Computed properties of CaBiTe3 (C2/m)

This crystal was built from BaBiSe3 (C2/m) by replacing Ba by Ca, then replacing Se by Te.

Our DFT code relaxed the cell in r2SCAN, with our DFT code's soft PAW datasets, plane waves to 500 eV, Gaussian smearing of 0.02 eV. A copy was also relaxed with the hybrid HSE06 (our DFT code) and PBEsol (our DFT code).

Computing times, on virtual CPUs of a shared AMD EPYC server
Method | k-points | One run
r2SCAN (our DFT code) | 5×5×4 | 3.1 min on 1 CPU
PBEsol (our DFT code) | 5×5×4 | 98 s on 1 CPU
r2SCAN+SOC (our DFT code) | 5×5×4 | 3.4 min on 6 CPUs
HSE06 (our DFT code) | 3×3×2 | 78 s on 2 CPUs
One run is the wall time to compute the 10-atom cell from scratch, at fixed geometry with those k-points, plus any analysis of its bands, orbitals and charges, which differs between methods. Semilocal runs correct the energies, forces and stresses of HSE06 (our DFT code) for a coarse k-mesh, and a single run's time leaves them out.

The cell's proportions changed by 24% as it relaxed. Spin-orbit coupling is left out of the properties listed below, though the crystal holds Bi and Te. The HSE06 k-mesh is coarse, which can put its gap about 0.05 eV off.

The crystal is monoclinic, C2/m (No. 12), with a = 17.876 Å, b = 5.206 Å, c = 9.795 Å, β = 115.1°. Its sites are Te 4i (0.1616, 0, 0.013), 4i (0.3408, 0, 0.460), 4i (0.5355, 0, 0.161); Ca 4i (0.1440, 0, 0.329); Bi 4i (0.3494, 0, 0.158).

Property | Method and value
Band gap (eV) | r2SCAN gives 0.59, HSE06 gives 0.94, PBEsol gives 0.39
Formation energy (eV/atom) | r2SCAN gives −0.718, HSE06 gives −0.699, PBEsol gives −0.584
Volume per atom (Å³) | r2SCAN gives 41.28, HSE06 gives 41.12, PBEsol gives 39.38
Bulk modulus (GPa) | PBEsol gives 28
Harmonic-mean electron mass (m_e) | r2SCAN gives 0.626, PBEsol gives 1.004

In r2SCAN the gap is indirect; the valence edge is mainly Te p; the conduction edge is mainly Bi p and Te p. VdW-DF3-opt2 in the program Quantum ESPRESSO disagrees on the harmonic-mean electron mass, giving 0.352 m_e. PBEsol in the program GPAW has no result, as its relaxation didn't settle in 14 steps. The hybrid HISS+SOC in our DFT code has no result, as it relaxes the crystal to another structure.

At 0 K, r2SCAN finds no imaginary vibration at the zone centre.